Relaxed structures: CaMgY2

One point defect at a time was put into CaMgY2: Y-on-Mg antisite; Y vacancy (next to 4 Mg and 8 Y); Y vacancy (next to 4 Ca and 8 Y). The perfect cell has 32 atoms. Its lattice was held, and the atoms relaxed.

CaMgY2 (P4mm), relaxed in r2SCAN:
{"group": "P4mm", "cell": {"a": 3.657, "c": 9.751}, "sites": [["Ca", "1b", 0.5, 0.5, 0.0027], ["Mg", "1a", 0, 0, 0.2394], ["Y", "1a", 0, 0, 0.7091], ["Y", "1b", 0.5, 0.5, 0.4571]]}

CaMgY2 (P4mm), relaxed in PBEsol:
{"group": "P4mm", "cell": {"a": 3.581, "c": 9.58}, "sites": [["Ca", "1b", 0.5, 0.5, 0.9979], ["Mg", "1a", 0, 0, 0.24], ["Y", "1a", 0, 0, 0.7084], ["Y", "1b", 0.5, 0.5, 0.4619]]}

A neutral Y-on-Mg antisite in CaMgY2 (P4mm), 32-atom cell, relaxed in r2SCAN:
{"group": "I4mm", "cell": {"a": 10.344, "c": 19.503}, "sites": [["Ca", "8d", 0, 0.2482, 0.9975], ["Ca", "8d", 0, 0.2577, 0.5033], ["Mg", "2a", 0, 0, 0.8792], ["Mg", "4b", 0, 0.5, 0.3805], ["Mg", "8c", 0.2459, 0.2459, 0.3802], ["Y", "2a", 0, 0, 0.146], ["Y", "2a", 0, 0, 0.3787], ["Y", "2a", 0, 0, 0.6434], ["Y", "4b", 0, 0.5, 0.1475], ["Y", "8c", 0.2498, 0.2498, 0.145], ["Y", "8d", 0, 0.2486, 0.7705], ["Y", "8d", 0, 0.2549, 0.2693]]}

A neutral Y-on-Mg antisite in CaMgY2 (P4mm), 32-atom cell, relaxed in PBEsol:
{"group": "I4mm", "cell": {"a": 10.128, "c": 19.159}, "sites": [["Ca", "8d", 0, 0.2485, 0.9999], ["Ca", "8d", 0, 0.2559, 0.5054], ["Mg", "2a", 0, 0, 0.8787], ["Mg", "4b", 0, 0.5, 0.3805], ["Mg", "8c", 0.2464, 0.2464, 0.38], ["Y", "2a", 0, 0, 0.1459], ["Y", "2a", 0, 0, 0.3791], ["Y", "2a", 0, 0, 0.6453], ["Y", "4b", 0, 0.5, 0.1466], ["Y", "8c", 0.2499, 0.2499, 0.1452], ["Y", "8d", 0, 0.2493, 0.7682], ["Y", "8d", 0, 0.2533, 0.2672]]}

A neutral Y vacancy (next to 4 Mg and 8 Y) in CaMgY2 (P4mm), 32-atom cell, relaxed in r2SCAN:
{"group": "I4mm", "cell": {"a": 10.344, "c": 19.503}, "sites": [["Ca", "2a", 0, 0, 0.0058], ["Ca", "2a", 0, 0, 0.5074], ["Ca", "4b", 0, 0.5, 0.4911], ["Ca", "8c", 0.2489, 0.2489, 0.4981], ["Mg", "8d", 0, 0.2288, 0.3746], ["Mg", "8d", 0, 0.2384, 0.8819], ["Y", "2a", 0, 0, 0.7652], ["Y", "4b", 0, 0.5, 0.2765], ["Y", "8c", 0.2436, 0.2436, 0.7734], ["Y", "8d", 0, 0.2529, 0.6477], ["Y", "8d", 0, 0.2581, 0.1453]]}

A neutral Y vacancy (next to 4 Mg and 8 Y) in CaMgY2 (P4mm), 32-atom cell, relaxed in PBEsol:
{"group": "I4mm", "cell": {"a": 10.128, "c": 19.159}, "sites": [["Ca", "2a", 0, 0, 0.0057], ["Ca", "2a", 0, 0, 0.5075], ["Ca", "4b", 0, 0.5, 0.4957], ["Ca", "8c", 0.2494, 0.2494, 0.5006], ["Mg", "8d", 0, 0.2313, 0.3744], ["Mg", "8d", 0, 0.2426, 0.8812], ["Y", "2a", 0, 0, 0.7656], ["Y", "4b", 0, 0.5, 0.2725], ["Y", "8c", 0.244, 0.244, 0.7709], ["Y", "8d", 0, 0.2527, 0.6471], ["Y", "8d", 0, 0.2553, 0.1465]]}

A neutral Y vacancy (next to 4 Ca and 8 Y) in CaMgY2 (P4mm), 32-atom cell, relaxed in r2SCAN:
{"group": "I4mm", "cell": {"a": 10.344, "c": 19.503}, "sites": [["Ca", "8d", 0, 0.251, 0.5002], ["Ca", "8d", 0, 0.2511, 0.9963], ["Mg", "2a", 0, 0, 0.3833], ["Mg", "2a", 0, 0, 0.8755], ["Mg", "4b", 0, 0.5, 0.3803], ["Mg", "8c", 0.2492, 0.2492, 0.8808], ["Y", "2a", 0, 0, 0.6478], ["Y", "4b", 0, 0.5, 0.1462], ["Y", "8c", 0.2452, 0.2452, 0.1441], ["Y", "8d", 0, 0.2522, 0.7683], ["Y", "8d", 0, 0.2532, 0.2756]]}

A neutral Y vacancy (next to 4 Ca and 8 Y) in CaMgY2 (P4mm), 32-atom cell, relaxed in PBEsol:
{"group": "I4mm", "cell": {"a": 10.128, "c": 19.159}, "sites": [["Ca", "8d", 0, 0.2502, 0.0008], ["Ca", "8d", 0, 0.2507, 0.5014], ["Mg", "2a", 0, 0, 0.3813], ["Mg", "2a", 0, 0, 0.8778], ["Mg", "4b", 0, 0.5, 0.3798], ["Mg", "8c", 0.25, 0.25, 0.8804], ["Y", "2a", 0, 0, 0.6473], ["Y", "4b", 0, 0.5, 0.1466], ["Y", "8c", 0.2486, 0.2486, 0.6444], ["Y", "8d", 0, 0.2511, 0.7679], ["Y", "8d", 0, 0.2525, 0.2706]]}
